Crystal record: HfTiTe6 (P1)

HfTiTe6 was derived from HfTe3 (P21/m) by replacing 50% of the Hf by Ti in an ordered pattern.

Method
rVV10: plane-wave DFT, gave the structure
HSE06+D3(BJ): hybrid DFT, at the rVV10 geometry

Computing times, on virtual CPUs of a shared AMD EPYC server
Method | k-points | One run
rVV10 | 5×3×3 | 1.8 min on 4 CPUs
r2SCAN+D3(BJ) | 5×3×3 | 1.7 min on 4 CPUs
HSE06+D3(BJ) | 5×3×3 | 2.4 min on 16 CPUs
HSE12s | 5×3×3 | 2.5 min on 16 CPUs
One run is the wall time to compute the 24-atom cell from scratch, at fixed geometry with those k-points, plus any analysis of its bands, orbitals and charges, which differs between methods.

HSE06+D3(BJ) tends to make a metal's bands too wide and its moments too large, so a GGA is often nearer to measurement. The density of states is a broadened average over interpolated bands, and can be 20% or more from the value at the Fermi level itself. The geometry comes from the rVV10 functional, which tends to make lattice constants too large, by up to about 3%.

Structure
The crystal is triclinic (P1). Its primitive cell in POSCAR format:
HfTiTe6
1.0
-6.0214 3.8767 -0.0516
6.0109 7.7373 0.0392
1.3619 -3.8619 -10.0701
Te Hf Ti
18 3 3
Direct
0.938 0.0007 0.1738
0.2632 0.3239 0.1724
0.5961 0.6617 0.1665
0.4031 0.3447 0.8295
0.7272 0.6716 0.8221
0.061 0.0008 0.8293
0.5812 0.1615 0.1674
0.917 0.4973 0.1601
0.2552 0.8377 0.1662
0.7472 0.1614 0.8366
0.0893 0.505 0.8361
0.4166 0.8309 0.8291
0.6048 0.3416 0.5507
0.9442 0.6797 0.5538
0.2788 0.0167 0.5509
0.7218 0.9835 0.4513
0.0625 0.326 0.4513
0.3941 0.6553 0.4538
0.995 0.2112 0.6687
0.6702 0.4551 0.3312
0.0059 0.7891 0.3313
0.3299 0.5452 0.6684
0.6602 0.8776 0.6686
0.3377 0.1218 0.3308

Properties
Property | Method and value
Formation energy (eV/atom) | rVV10 gives −0.490
Volume per atom (Å³) | rVV10 gives 29.37
Density of states within 0.4 eV of E_F (states/eV per atom) | rVV10 gives 0.38, HSE06+D3(BJ) gives 0.26

It has no band gap in rVV10, and the states at the Fermi level are mainly Te p. It has none in HSE06+D3(BJ) or HSE12s either. r2SCAN+D3(BJ) in a DFT program disagrees on the formation energy, giving −0.650 eV/atom.

Stability
Its rVV10 energy of mixing from HfTe3 and TiTe3 in the P21/m structure is +4 meV/atom.